Relaxed structures from a DFT study of As on N's site in Si2ON2 (Cmc21)

They can include metastable forms and reference structures, such as a clean host or a free molecule. Learned potentials proposed many of the starting structures, and made any amorphous part.

A periodic cell (AsN31O16Si32, charge +2), relaxed in r2SCAN:
80
Lattice="8.8846 -5.5009 0 -8.8846 -5.5009 0 0 -5.5009 -9.712" pbc="T T T"
Si -2.825 -12.934 -9.674
Si -1.512 -10.207 -9.698
Si 7.264 -10.205 -9.7
Si -2.862 -7.495 -9.616
O -0.029 -15.463 -9.549
O -4.395 -12.579 -9.471
O 0.049 -9.83 -9.49
N 2.44 -14.448 -9.092
O 4.328 -12.947 -9.085
N -6.921 -11.718 -9.058
N 1.96 -11.665 -9.028
N 2.59 -8.942 -9.005
N -2.447 -14.437 -8.901
N -1.883 -11.703 -8.917
N 6.791 -11.665 -8.881
N -2.38 -8.958 -8.893
Si -5.386 -8.523 -7.83
Si 1.479 -6.408 -7.433
Si 1.601 -11.783 -7.348
Si 2.945 -9.05 -7.321
Si -1.515 -11.869 -7.247
Si -2.713 -9.148 -7.231
Si 6.084 -9.082 -7.236
O -0.057 -6.895 -7.176
Si -1.598 -6.391 -7.248
O -4.342 -9.491 -7.138
O 0.073 -12.172 -7.026
O 4.509 -9.423 -6.99
As -8.075 -9.618 -6.836
N 2.601 -13.102 -6.673
N 1.989 -10.3 -6.584
N 2.525 -7.506 -6.598
N -2.431 -13.098 -6.471
N -1.87 -10.379 -6.461
N -2.526 -7.606 -6.483
N -1.755 -4.819 -6.453
Si 1.591 -10.183 -4.904
Si -6.005 -7.464 -4.91
Si 2.853 -7.383 -4.908
Si -1.538 -10.224 -4.782
Si -2.877 -7.482 -4.804
Si 5.98 -7.423 -4.82
Si -1.637 -4.691 -4.69
Si 1.373 -4.59 -4.671
O 0.031 -9.869 -4.589
O -4.452 -7.146 -4.641
O 4.415 -7.026 -4.648
N 1.918 -11.732 -4.191
N 2.526 -8.928 -4.177
N 1.871 -6.169 -4.17
N -2.484 -8.979 -4.065
N 6.257 -8.951 -4.051
N -6.385 -8.939 -4.123
O -0.145 -4.365 -4.108
N -1.951 -11.728 -4.044
N -2.002 -6.229 -4.044
Si 2.854 -9.109 -2.505
Si -7.351 -6.369 -2.498
Si 1.541 -6.304 -2.489
Si 2.9 -3.573 -2.454
Si -2.86 -9.113 -2.395
Si -1.58 -6.364 -2.381
Si 7.278 -6.382 -2.374
Si -2.937 -3.619 -2.363
O -4.435 -9.419 -2.173
O 0.002 -6.673 -2.151
O 8.858 -6.732 -2.173
O 4.386 -9.462 -2.112
N 1.88 -10.327 -1.78
N 2.545 -7.536 -1.797
N -6.358 -7.56 -1.731
N 1.953 -4.812 -1.726
N -1.989 -10.378 -1.638
N -2.464 -7.621 -1.627
N 6.282 -7.588 -1.589
N -1.972 -4.848 -1.632
Si 2.729 -7.423 -0.147
Si -7.343 -4.739 -0.104
Si 1.61 -4.63 -0.056
Si 2.939 -1.929 -0.069

A periodic cell (AsN31O16Si32, charge +1, atomic moments summing to 0.6 μB), relaxed in r2SCAN:
80
Lattice="8.8846 -5.5009 0 -8.8846 -5.5009 0 0 -5.5009 -9.712" pbc="T T T"
Si -2.83 -12.928 -9.682
Si -1.582 -10.16 -9.702
Si 7.337 -10.181 -9.702
Si -2.868 -7.413 -9.71
O 0.034 -15.347 -9.488
O 4.451 -12.526 -9.486
O -0.01 -9.79 -9.478
O -4.402 -12.589 -9.442
N 2.582 -14.374 -9.099
N -6.962 -11.72 -9.047
N 1.94 -11.638 -9.004
N 2.533 -8.909 -8.979
N -2.439 -14.435 -8.922
N -1.904 -11.68 -8.937
N 6.919 -11.671 -8.934
N -2.53 -8.929 -8.933
Si -5.906 -8.837 -7.456
Si 1.375 -6.606 -7.462
Si -1.532 -11.836 -7.265
Si 1.602 -11.744 -7.323
Si -2.896 -9.118 -7.264
Si 2.944 -9.066 -7.307
Si 6.091 -9.096 -7.256
Si -1.624 -6.434 -7.277
O -0.14 -7.132 -7.207
O 0.053 -12.146 -7.023
O -4.495 -9.493 -7.045
O 4.509 -9.426 -7.018
As -7.741 -9.989 -6.761
N 2.668 -12.904 -6.597
N 1.94 -10.245 -6.565
N 2.508 -7.539 -6.579
N -2.443 -13.09 -6.504
N -1.952 -10.334 -6.513
N -2.632 -7.585 -6.503
N -1.802 -4.858 -6.485
Si 1.567 -10.132 -4.887
Si -6.007 -7.385 -4.871
Si 2.836 -7.358 -4.889
Si 5.976 -7.412 -4.852
Si -1.573 -10.191 -4.839
Si -2.909 -7.463 -4.81
O 4.407 -7.008 -4.668
Si -1.651 -4.689 -4.743
O -0.004 -9.835 -4.623
Si 1.36 -4.59 -4.558
O -4.46 -7.125 -4.506
N -1.942 -11.705 -4.088
N 1.933 -11.655 -4.146
N -2.502 -8.963 -4.078
N -6.416 -8.888 -4.092
N 2.496 -8.885 -4.142
N 6.243 -8.949 -4.105
N -1.986 -6.222 -4.069
N 1.876 -6.154 -4.097
O -0.171 -4.303 -4.123
Si 2.859 -9.048 -2.469
Si -7.299 -6.313 -2.462
Si -2.854 -9.106 -2.401
Si -1.595 -6.342 -2.394
Si 1.539 -6.311 -2.419
Si 7.332 -6.35 -2.421
Si -2.91 -3.579 -2.405
Si 2.908 -3.551 -2.431
O 0.024 -12.169 -2.191
O -4.429 -9.435 -2.169
O 4.409 -9.378 -2.141
O -0.019 -6.65 -2.142
N -1.926 -10.344 -1.655
N 1.935 -10.294 -1.724
N 6.404 -7.584 -1.66
N -6.328 -7.536 -1.711
N 2.513 -7.522 -1.737
N -1.991 -4.831 -1.652
N 1.925 -4.776 -1.705
N -2.487 -7.599 -1.642
Si 2.892 -7.335 -0.095
Si -7.28 -4.664 -0.054
Si 1.558 -4.62 -0.028
Si 2.929 -1.912 -0.048

A periodic cell (AsN63O32Si64), relaxed in r2SCAN:
160
Lattice="-8.8846 0 9.712 8.8846 0 9.712 -8.8846 11.0019 0" pbc="T T T"
N -6.377 7.592 0.731
Si -7.498 10.018 2.295
Si -2.822 1.89 2.45
Si -1.534 4.657 2.435
Si -6.008 7.455 2.409
O -9.014 9.441 2.509
O -4.443 7.125 2.678
As 1.04 1.143 2.925
N -6.409 8.98 3.147
N -1.908 0.619 3.235
N -2.442 3.401 3.198
N -6.95 6.222 3.156
Si -6.009 3.617 4.831
Si -7.323 6.375 4.827
Si -6.042 9.141 4.827
Si -1.63 0.792 4.946
Si -2.879 3.574 4.855
Si -1.588 6.323 4.858
Si 1.409 0.91 5.077
O -4.441 3.962 5.068
O -8.898 6.687 5.084
O -4.456 9.436 5.055
O -0.143 1.128 5.564
N -2.597 2.048 5.607
N -6.372 2.099 5.577
N 2.471 2.135 5.642
N -1.94 4.807 5.611
N -6.951 4.86 5.567
N -6.4 7.621 5.582
N -2.524 7.565 5.601
N -10.867 10.265 5.636
N -6.954 10.361 5.634
Si -7.317 4.718 7.238
Si -2.886 1.921 7.297
Si -6.012 1.959 7.251
Si 2.885 1.966 7.302
Si -1.56 4.669 7.281
Si 1.584 4.697 7.265
Si -11.764 7.404 7.289
Si -2.877 7.418 7.278
Si -6.019 7.46 7.254
Si -10.463 10.153 7.302
Si -7.317 10.192 7.306
Si -1.569 10.166 7.277
O 4.447 1.607 7.531
O -8.875 4.359 7.518
O 0.016 4.356 7.514
O -4.454 7.108 7.513
O -4.456 1.624 7.558
O -8.886 9.847 7.562
N -6.933 0.708 7.985
N -1.975 0.663 8.047
N 1.938 0.719 8.034
N -2.468 3.421 8.04
N -6.357 3.497 7.963
N 2.526 3.478 8.043
N -10.838 6.165 8.044
N -6.963 6.228 7.999
N -1.948 6.178 8.036
N 1.932 6.211 8.017
N -2.494 8.924 8.034
N -6.37 8.962 8.03
N -11.379 8.905 8.05
Si -5.971 3.651 9.623
Si -1.577 0.827 9.71
Si 7.331 0.825 9.699
Si -7.273 0.853 9.66
Si 1.571 0.862 9.709
Si -11.727 3.567 9.728
Si -2.846 3.592 9.707
Si 2.892 3.609 9.715
Si -10.457 6.322 9.714
Si -1.567 6.338 9.709
Si -7.319 6.365 9.676
Si 1.574 6.352 9.692
Si -14.882 9.087 9.659
Si -11.749 9.071 9.718
Si -6.013 9.106 9.701
Si -2.873 9.082 9.704
O -8.859 1.177 9.844
O -4.408 3.99 9.914
O -8.89 6.676 9.942
O 0.003 6.678 9.943
O -13.319 9.418 9.945
O -0.006 1.173 9.953
O 4.47 3.903 9.974
O -4.442 9.417 9.951
N -6.265 2.114 10.326
N -6.925 4.856 10.418
N -6.399 7.601 10.445
N -15.859 10.298 10.377
N -2.504 2.074 10.465
N 2.514 2.093 10.457
N 6.427 2.06 10.488
N -10.798 4.809 10.475
N -1.912 4.821 10.466
N 1.954 4.848 10.454
N -11.389 7.558 10.47
N -2.51 7.569 10.465
N -10.818 10.314 10.468
N -1.969 10.335 10.468
N -6.939 10.35 10.451
Si -5.92 2.079 12.021
Si -2.849 1.917 12.141
Si 2.901 1.945 12.128
Si -7.274 4.738 12.102
Si -1.561 4.674 12.141
Si 1.582 4.7 12.125
Si -11.747 7.415 12.143
Si -2.91 7.396 12.134
Si -6.03 7.455 12.117
Si -1.631 10.089 12.139
Si -10.442 10.168 12.139
Si -7.298 10.205 12.125
O -4.428 1.572 12.388
O 4.474 1.599 12.385
O -8.835 4.357 12.378
O 0.014 4.361 12.39
O -4.478 7.042 12.355
O -8.865 9.861 12.381
N -6.209 3.596 12.831
N -1.933 0.675 12.893
N 1.952 0.715 12.875
N -2.49 3.428 12.896
N 2.525 3.464 12.868
N -10.83 6.163 12.896
N -1.959 6.177 12.893
N -7 6.255 12.864
N -11.365 8.925 12.892
N -2.62 8.915 12.901
N -6.357 8.972 12.871
Si 1.576 0.856 14.546
Si -5.986 3.619 14.547
Si -7.337 6.354 14.545
Si -1.564 0.823 14.568
Si -2.851 3.571 14.574
Si -1.58 6.326 14.564
Si -2.923 9.048 14.584
Si -11.766 9.082 14.557
Si -6.035 9.098 14.554
O 0.004 1.174 14.801
O -8.905 6.662 14.826
O -4.417 3.893 14.862
O -4.476 9.407 14.864
N -2.492 2.058 15.324
N -6.933 4.848 15.296
N -1.921 4.809 15.321
N -2.529 7.541 15.324
N -6.406 7.586 15.296
N -10.825 10.312 15.315
N -6.962 10.34 15.291
Si -2.863 1.916 16.997
Si -1.567 4.663 16.998
Si -6.017 7.437 16.963
Si -7.311 10.195 16.967
O -4.454 7.085 17.232
O -8.878 9.852 17.23
N -1.955 0.665 17.746
N -6.361 8.954 17.7
N -2.479 3.417 17.762

A periodic cell (AsN63O32Si64, charge +2), relaxed in r2SCAN:
160
Lattice="-8.8846 0 9.712 8.8846 0 9.712 -8.8846 11.0019 0" pbc="T T T"
N -6.394 7.583 0.696
Si -7.319 10.21 2.301
Si -1.611 4.683 2.435
Si -6.027 7.476 2.374
Si -2.879 1.935 2.452
O -4.47 7.141 2.667
O -8.884 9.965 2.696
As 1.013 1.501 2.9
N -6.972 6.246 3.122
N -6.379 9.033 3.121
N -2.509 3.439 3.207
N -1.934 0.714 3.257
Si -6.037 3.605 4.797
Si -7.339 6.376 4.794
Si -6.037 9.139 4.818
Si -2.925 3.607 4.87
Si -1.599 6.332 4.864
Si -1.679 0.837 4.969
Si 1.381 0.907 5.07
O -4.486 3.98 5.08
O -8.906 6.688 5.09
O -4.464 9.452 5.08
O -0.164 1.141 5.531
N -6.365 2.072 5.536
N -6.989 4.848 5.519
N -6.4 7.612 5.548
N 2.497 2.069 5.635
N -1.984 4.826 5.632
N -2.513 7.583 5.614
N -10.908 10.307 5.645
N -7.003 10.345 5.589
N -2.624 2.095 5.651
Si -6.029 1.918 7.201
Si 1.529 4.646 7.244
Si -7.352 4.732 7.177
Si -6.021 7.451 7.22
Si -2.934 1.929 7.33
Si 2.886 1.931 7.307
Si -1.62 4.677 7.302
Si -11.782 7.415 7.293
Si -2.886 7.432 7.285
Si -10.486 10.165 7.301
Si -7.339 10.17 7.282
Si -1.581 10.162 7.289
O 4.45 1.606 7.533
O -8.889 4.346 7.506
O -0.046 4.305 7.514
O -4.462 7.096 7.504
O -4.494 1.583 7.592
O -8.909 9.851 7.55
N -6.988 0.695 7.933
N -6.343 3.504 7.887
N -1.978 0.688 8.05
N 1.944 0.682 8.015
N 2.493 3.446 8.019
N -10.848 6.177 8.042
N -6.978 6.219 7.966
N -1.964 6.19 8.046
N 1.894 6.175 7.975
N -6.381 8.944 8.004
N -2.618 3.468 8.097
N -11.404 8.921 8.051
N -2.508 8.933 8.051
Si -6.146 3.618 9.535
Si -7.339 0.802 9.599
Si -7.351 6.382 9.634
Si -14.886 9.067 9.625
Si -1.534 0.797 9.699
Si 1.596 0.823 9.692
Si 7.295 0.837 9.706
Si -11.753 3.579 9.717
Si 2.874 3.59 9.691
Si -10.485 6.337 9.713
Si 1.56 6.33 9.662
Si -1.587 6.354 9.709
Si -11.765 9.079 9.72
Si -6.003 9.082 9.678
Si -2.868 9.096 9.722
Si -2.835 3.551 9.787
O 0.025 1.134 9.939
O -8.89 1.17 9.862
O 4.446 3.908 9.944
O -0.011 6.634 9.95
O -8.908 6.68 9.939
O -13.337 9.425 9.941
O -4.441 9.41 9.954
N -6.363 2.072 10.258
N 2.517 2.07 10.433
O -4.549 3.634 10.358
N -6.988 4.832 10.371
N 1.948 4.834 10.425
N -6.376 7.557 10.416
N -15.843 10.308 10.352
N -6.933 10.31 10.434
N -2.396 2.066 10.487
N 6.401 2.079 10.493
N -10.831 4.823 10.471
N -2.016 4.857 10.491
N -11.404 7.571 10.476
N -2.49 7.592 10.477
N -10.824 10.313 10.474
N -1.952 10.343 10.497
Si -5.366 2.495 11.556
Si -7.368 4.694 12.048
Si 2.868 1.929 12.108
Si 1.582 4.711 12.094
Si -11.775 7.43 12.146
Si -6.001 7.416 12.091
Si -2.866 7.436 12.143
Si -10.426 10.133 12.14
Si -7.304 10.162 12.102
Si -2.674 1.898 12.162
Si -1.557 4.709 12.15
Si -1.611 10.204 12.175
O -4.309 1.581 12.294
O 0.011 4.382 12.338
O 4.437 1.594 12.389
O -8.901 4.352 12.373
O -4.437 7.084 12.358
O -8.862 9.788 12.358
N -6.403 3.295 12.741
N 1.926 0.684 12.848
N 2.498 3.456 12.839
N -6.909 6.133 12.839
N -6.383 8.911 12.847
N -1.851 0.646 12.919
N -2.43 3.424 12.897
N -10.86 6.183 12.904
N -1.955 6.194 12.908
N -11.391 8.935 12.9
N -2.499 8.94 12.914
Si 1.573 0.821 14.522
Si -6.017 3.525 14.532
Si -7.324 6.295 14.518
Si -6.038 9.051 14.522
Si -1.542 0.815 14.602
Si -2.848 3.57 14.56
Si -1.591 6.341 14.581
Si -11.774 9.093 14.569
Si -2.909 9.063 14.585
O -4.452 3.874 14.65
O 0.019 1.169 14.845
O -8.893 6.617 14.765
O -4.478 9.386 14.792
N -2.497 2.063 15.32
N -6.975 4.76 15.252
N -1.967 4.824 15.328
N -6.394 7.529 15.265
N -2.53 7.562 15.333
N -10.835 10.317 15.333
N -6.969 10.298 15.256
Si -6.032 7.402 16.942
Si -7.335 10.159 16.925
Si -2.863 1.918 16.998
Si -1.587 4.672 17.001
O -4.469 7.07 17.232
O -8.893 9.827 17.229
N -6.379 8.932 17.672
N -1.96 0.669 17.753
N -2.489 3.421 17.758

A periodic cell (AsN63O32Si64, charge -2), relaxed in r2SCAN:
160
Lattice="-8.8846 0 9.712 8.8846 0 9.712 -8.8846 11.0019 0" pbc="T T T"
Si -2.876 3.568 0.008
N -6.432 7.611 0.767
Si -2.882 1.916 2.432
Si -1.621 4.691 2.43
Si -6.037 7.464 2.434
Si -7.287 10.304 2.601
O -4.456 7.146 2.659
O -8.884 9.859 2.652
N -1.969 0.671 3.178
N -2.518 3.43 3.187
N -6.921 6.191 3.175
N -6.419 8.927 3.236
Si 1.628 0.713 4.678
Si -1.545 0.819 4.841
Si -6.014 3.574 4.844
Si -7.337 6.325 4.833
Si -2.866 3.57 4.872
Si -1.556 6.311 4.867
Si -5.988 9.038 4.888
Si -11.743 9.084 4.852
O 0.039 1.097 4.99
O -4.443 3.912 5.105
O -8.913 6.632 5.087
O -4.412 9.238 5.203
N -6.343 2.048 5.574
N 2.404 2.04 5.581
N -2.473 2.058 5.61
N -6.987 4.804 5.563
N -1.934 4.805 5.621
N -6.409 7.533 5.621
N -2.433 7.564 5.633
N -10.811 10.313 5.604
N -6.886 10.292 5.627
Si 2.841 1.903 7.227
Si -7.385 4.689 7.225
Si -6.021 1.928 7.262
Si -2.841 1.931 7.3
Si -1.565 4.642 7.309
Si 1.598 4.678 7.264
Si -11.776 7.444 7.29
Si -6.01 7.406 7.279
Si -2.852 7.409 7.29
Si -10.445 10.166 7.279
Si -7.296 10.167 7.273
Si -1.579 10.185 7.278
O 4.424 1.588 7.48
O -4.438 1.654 7.516
O -8.953 4.408 7.502
O 0.027 4.373 7.505
O -4.433 7.095 7.516
O -8.871 9.828 7.51
N -6.528 3.42 7.936
N -1.935 0.659 8.027
N 1.956 0.666 8.034
N 2.511 3.424 8.015
N -6.964 6.179 8.019
N 1.944 6.193 8.04
N -11.381 8.939 8.046
N -6.377 8.919 8.038
N -2.485 8.927 8.038
N -6.923 0.685 8.051
N -2.419 3.392 8.073
N -10.885 6.192 8.058
N -1.947 6.161 8.052
O -4.496 4.141 9.367
Si -6.036 3.682 9.553
Si -1.561 0.827 9.706
Si 1.587 0.82 9.698
Si 7.337 0.833 9.719
Si -7.268 0.892 9.743
Si 2.872 3.57 9.688
Si -10.489 6.344 9.719
Si -1.604 6.281 9.731
Si 1.565 6.341 9.713
Si -7.335 6.354 9.692
Si -11.758 9.1 9.724
Si -5.997 9.08 9.702
Si -2.847 9.076 9.71
Si -3.007 3.565 9.763
Si -14.933 9.145 9.768
O 0.022 1.125 9.934
O -8.91 6.672 9.933
O -13.337 9.4 9.946
O -4.423 9.396 9.95
O -8.865 1.193 9.96
O 4.44 3.88 9.968
O -0.02 6.593 9.961
N -2.478 2.044 10.424
N -6.344 2.194 10.354
N 1.99 4.835 10.447
N -6.956 4.855 10.438
N 2.494 2.071 10.458
N 6.395 2.067 10.477
N -10.864 4.832 10.469
N -2.029 4.806 10.508
N -11.398 7.583 10.481
N -6.393 7.58 10.456
N -2.488 7.568 10.468
N -10.794 10.307 10.461
N -6.903 10.325 10.462
N -1.932 10.323 10.464
N -15.813 10.412 10.567
O -4.209 3.215 11.582
Si -5.561 2.346 11.905
Si 2.855 1.919 12.131
Si -2.949 1.967 12.127
Si -7.353 4.695 12.11
Si 1.607 4.693 12.115
Si -6.011 7.426 12.128
Si -2.863 7.409 12.138
Si -10.409 10.202 12.143
Si -7.3 10.157 12.128
Si -1.565 10.169 12.137
Si -1.562 4.645 12.158
Si -11.762 7.46 12.157
O 0.039 4.424 12.31
O -8.847 9.739 12.34
O 4.428 1.586 12.372
O -8.931 4.411 12.35
O -4.441 7.099 12.37
As -4.684 0.598 12.885
N -1.723 0.731 12.851
N 1.924 0.675 12.885
N -6.535 3.421 12.882
N 2.509 3.436 12.878
N -10.866 6.191 12.912
N -6.952 6.201 12.878
N -1.958 6.17 12.904
N -6.348 8.94 12.892
N -2.494 8.924 12.892
N -11.354 8.953 12.913
N -2.237 3.35 13.009
Si -1.524 0.85 14.535
Si -6.047 3.514 14.518
Si 1.583 0.82 14.568
Si -2.847 3.534 14.562
Si -7.283 6.317 14.563
Si -1.611 6.316 14.575
Si -11.719 9.07 14.586
Si -6.002 9.081 14.57
O -4.451 3.815 14.712
O -8.862 6.617 14.799
O -4.431 9.412 14.814
O 0.039 1.147 14.912
N -6.89 4.817 15.312
N -6.386 7.58 15.332
N -2.509 7.578 15.331
N -10.824 10.339 15.319
N -6.922 10.317 15.329
N -2.444 2.061 15.361
N -2.032 4.842 15.354
Si -2.878 1.909 16.995
Si -1.647 4.689 17.003
Si -6.037 7.455 17.018
Si -7.315 10.195 17.007
O -4.464 7.136 17.248
O -8.889 9.869 17.233
N -1.955 0.678 17.771
N -2.527 3.425 17.764
N -6.418 8.957 17.791

A periodic cell (AsN63O32Si64, charge -3, atomic moments summing to 0.6 μB), relaxed in r2SCAN:
160
Lattice="-8.8846 0 9.712 8.8846 0 9.712 -8.8846 11.0019 0" pbc="T T T"
Si -2.863 3.568 0.018
N -6.423 7.598 0.735
Si -2.858 1.897 2.444
Si -1.604 4.677 2.44
Si -6.039 7.485 2.412
Si -7.4 10.29 2.493
O -4.46 7.138 2.648
O -8.951 9.618 2.57
N -1.919 0.655 3.185
N -2.507 3.417 3.196
N -6.929 6.209 3.157
N -6.423 8.957 3.178
Si 1.599 0.861 4.656
Si -6.021 3.592 4.834
Si -7.34 6.359 4.813
Si -6.017 9.102 4.833
Si -1.553 0.817 4.876
Si -2.881 3.562 4.879
Si -1.575 6.299 4.878
O -4.454 3.942 5.085
O -8.918 6.654 5.075
O -0.007 1.116 5.175
O -4.428 9.25 5.165
N -6.994 4.829 5.542
N -2.535 2.044 5.617
N -6.34 2.058 5.556
N -1.951 4.794 5.636
N -6.43 7.581 5.59
N -2.453 7.562 5.629
N -10.84 10.297 5.601
N -6.887 10.359 5.587
N 2.43 2.131 5.654
Si -7.391 4.715 7.203
Si -6.025 7.445 7.246
Si -7.293 10.217 7.227
Si -6.043 1.935 7.251
Si -2.867 1.94 7.323
Si 2.863 1.949 7.261
Si -1.595 4.621 7.334
Si 1.581 4.677 7.256
Si -11.784 7.436 7.286
Si -2.866 7.406 7.288
Si -10.446 10.166 7.271
Si -1.576 10.177 7.278
O 4.442 1.605 7.534
O -4.467 1.655 7.537
O -8.953 4.442 7.505
O 0.01 4.361 7.502
O -4.452 7.113 7.495
O -8.866 9.857 7.492
N -6.568 3.425 7.91
N -6.947 0.693 8.024
N -1.954 0.652 8.027
N 1.97 0.694 8.034
N 2.518 3.463 8.049
N -6.965 6.204 7.993
N 1.918 6.2 8.022
N -11.37 8.925 8.041
N -2.488 8.923 8.035
N -6.387 8.953 8.011
N -2.456 3.388 8.111
N -10.905 6.183 8.061
N -1.968 6.158 8.055
O -4.545 4.197 9.291
Si -6.068 3.695 9.522
Si -1.549 0.821 9.697
Si 1.603 0.83 9.692
Si 7.337 0.828 9.723
Si -7.268 0.878 9.733
Si 2.883 3.592 9.709
Si -10.489 6.341 9.717
Si -1.624 6.273 9.734
Si 1.553 6.341 9.698
Si -7.342 6.369 9.666
Si -14.926 9.12 9.709
Si -11.751 9.091 9.718
Si -6.007 9.094 9.674
Si -2.856 9.075 9.705
O 0.035 1.112 9.925
O -8.868 1.196 9.949
Si -3.117 3.554 9.861
O -8.916 6.701 9.903
O -13.332 9.387 9.913
O -4.433 9.39 9.933
O 4.455 3.895 9.989
O -0.034 6.573 9.959
N -6.342 2.201 10.332
N -2.431 2.038 10.438
N -6.99 4.866 10.418
N -6.408 7.596 10.435
N -15.849 10.348 10.446
N 2.51 2.08 10.46
N 6.398 2.064 10.484
N -10.837 4.826 10.475
N -2.071 4.814 10.519
N 1.988 4.848 10.452
N -11.398 7.574 10.481
N -2.495 7.572 10.471
N -10.785 10.296 10.457
N -6.889 10.338 10.458
N -1.963 10.33 10.465
O -4.171 3.262 11.42
Si -5.516 2.379 11.868
Si -2.887 1.913 12.134
Si 2.867 1.924 12.132
Si -7.345 4.707 12.101
Si 1.599 4.706 12.112
Si -6.028 7.434 12.109
Si -2.894 7.402 12.135
Si -1.583 10.125 12.136
Si -10.394 10.18 12.138
Si -7.291 10.165 12.117
Si -1.575 4.651 12.154
Si -11.765 7.444 12.154
O 0.029 4.431 12.299
O -4.469 7.05 12.34
O -8.831 9.713 12.322
O 4.442 1.576 12.386
O -8.915 4.384 12.374
As -4.646 0.666 12.879
N -1.669 0.71 12.862
N 1.915 0.686 12.878
N 2.506 3.444 12.869
N -6.432 3.499 12.858
N -10.872 6.175 12.917
N -6.996 6.234 12.855
N -1.974 6.173 12.908
N -11.346 8.938 12.908
N -2.586 8.929 12.888
N -6.324 8.956 12.876
N -2.249 3.345 12.998
Si -6.016 3.544 14.526
Si -7.31 6.323 14.545
Si -1.519 0.839 14.551
Si 1.58 0.827 14.562
Si -2.841 3.53 14.56
Si -1.611 6.318 14.572
Si -11.736 9.069 14.577
Si -6.016 9.082 14.561
Si -2.891 9.075 14.569
O -4.424 3.874 14.733
O -8.884 6.617 14.805
O 0.04 1.156 14.931
O -4.455 9.405 14.86
N -6.898 4.838 15.302
N -2.005 4.834 15.345
N -6.405 7.579 15.303
N -2.522 7.568 15.327
N -10.829 10.328 15.321
N -6.941 10.319 15.31
N -2.44 2.06 15.366
Si -2.867 1.908 17.005
Si -1.647 4.691 17
Si -6.045 7.44 16.984
Si -7.318 10.193 16.994
O -4.473 7.116 17.223
O -8.889 9.846 17.222
N -6.396 8.947 17.732
N -1.943 0.672 17.77
N -2.509 3.422 17.773

A periodic cell (AsN63O32Si64, charge -1, atomic moments summing to 0.5 μB), relaxed in r2SCAN:
160
Lattice="-8.8846 0 9.712 8.8846 0 9.712 -8.8846 11.0019 0" pbc="T T T"
N -6.406 7.611 0.766
Si -2.879 1.853 2.432
Si -1.552 4.634 2.431
Si -6.04 7.484 2.443
Si -7.566 10.057 2.357
O -9.066 9.422 2.479
O -4.468 7.158 2.694
As 0.876 1.154 3.085
N -2.087 0.544 3.174
N -2.453 3.372 3.176
N -6.959 6.234 3.188
N -6.458 9.002 3.187
Si -2.85 3.515 4.847
Si -2.885 9.061 4.847
Si -1.395 0.803 4.878
Si -6.001 3.614 4.86
Si -1.594 6.299 4.853
Si -7.324 6.377 4.861
Si -11.772 9.075 4.871
Si -6.055 9.149 4.86
O -4.42 3.904 5.08
O -8.903 6.671 5.1
O -4.458 9.41 5.052
Si 1.393 0.936 5.213
N -2.506 2.009 5.583
N -6.398 2.105 5.609
N -1.933 4.782 5.601
N -6.923 4.869 5.606
N -2.532 7.541 5.597
N -6.414 7.627 5.616
N -10.775 10.261 5.608
N 2.536 2.137 5.691
N -6.921 10.368 5.69
O -0.046 1.148 5.959
Si -2.854 1.89 7.256
Si -6.005 1.953 7.278
Si -1.562 4.645 7.274
Si -7.305 4.71 7.273
Si 1.586 4.698 7.292
Si -11.761 7.412 7.286
Si -2.886 7.394 7.271
Si -6.027 7.457 7.285
Si -10.43 10.156 7.284
Si -7.311 10.194 7.348
Si -1.575 10.151 7.278
Si 2.905 1.971 7.351
O -4.44 1.621 7.517
O -8.869 4.358 7.527
O 0.017 4.366 7.532
O -4.461 7.088 7.518
O 4.465 1.618 7.595
O -8.869 9.824 7.632
N -6.933 0.708 8.026
N -2.464 3.396 8.033
N -6.357 3.484 8.005
N -10.84 6.166 8.044
N -6.962 6.222 8.036
N -1.961 6.155 8.031
N 1.935 6.216 8.046
N -11.373 8.91 8.044
N -2.506 8.903 8.02
N -1.991 0.636 8.059
N 1.983 0.708 8.088
N 2.519 3.484 8.079
N -6.369 8.952 8.067
Si -1.588 0.805 9.71
Si 7.303 0.806 9.699
Si -7.302 0.861 9.703
Si 1.566 0.861 9.739
Si -11.743 3.555 9.723
Si -5.983 3.631 9.674
Si -2.85 3.562 9.699
Si 2.876 3.621 9.747
Si -10.47 6.312 9.717
Si -1.582 6.313 9.706
Si -7.328 6.359 9.71
Si 1.564 6.364 9.717
Si -2.886 9.05 9.691
Si -14.905 9.111 9.707
Si -11.758 9.068 9.71
Si -6.023 9.101 9.735
O -8.892 1.175 9.862
O -4.41 3.956 9.926
O -0.015 6.667 9.946
O -0.017 1.147 9.963
O 4.458 3.912 9.982
O -8.903 6.664 9.96
O -13.329 9.418 9.957
O -4.448 9.391 9.967
N -6.32 2.114 10.389
N -15.876 10.322 10.441
N -1.976 10.296 10.422
N 6.374 2.038 10.463
N -2.505 2.054 10.47
N 2.466 2.118 10.492
N -10.805 4.793 10.469
N -1.92 4.797 10.463
N -6.921 4.857 10.457
N 1.954 4.869 10.488
N -11.413 7.545 10.467
N -2.534 7.536 10.458
N -6.424 7.604 10.482
N -10.821 10.295 10.478
N -6.93 10.355 10.491
Si -2.858 1.906 12.145
Si -5.98 2.003 12.096
Si -7.277 4.721 12.14
Si -1.572 4.661 12.14
Si -11.765 7.407 12.144
Si -6.04 7.447 12.149
Si -2.926 7.373 12.135
Si -1.692 10.076 12.111
Si -10.443 10.154 12.146
Si 2.848 1.967 12.157
Si 1.569 4.718 12.155
Si -7.301 10.202 12.159
O -4.43 1.581 12.399
O 4.411 1.65 12.386
O -8.848 4.366 12.387
O 0.003 4.366 12.396
O -4.492 7.01 12.359
O -8.868 9.843 12.399
N -1.932 0.664 12.899
N 1.92 0.721 12.905
N -2.485 3.414 12.903
N 2.491 3.48 12.907
N -6.235 3.568 12.872
N -10.854 6.146 12.892
N -7.002 6.246 12.898
N -1.969 6.159 12.895
N -11.362 8.909 12.897
N -2.641 8.879 12.894
N -6.35 8.971 12.905
Si -1.578 0.808 14.576
Si 1.563 0.857 14.579
Si -5.977 3.614 14.578
Si -2.852 3.567 14.578
Si -1.587 6.322 14.566
Si -7.335 6.354 14.576
Si -6.011 9.106 14.586
O -0.013 1.157 14.835
O -8.913 6.653 14.83
O -4.407 3.925 14.867
O -4.45 9.42 14.889
N -2.509 2.049 15.326
N -1.912 4.801 15.323
N -6.925 4.851 15.328
N -2.531 7.541 15.321
N -6.409 7.596 15.328
N -10.831 10.293 15.317
N -6.948 10.347 15.323
Si -2.855 1.915 17.005
Si -1.561 4.665 17
Si -6.018 7.446 16.997
Si -7.312 10.199 16.997
O -4.452 7.097 17.249
O -8.882 9.844 17.233
N -1.949 0.656 17.734
N -6.374 8.96 17.743
N -2.474 3.42 17.759
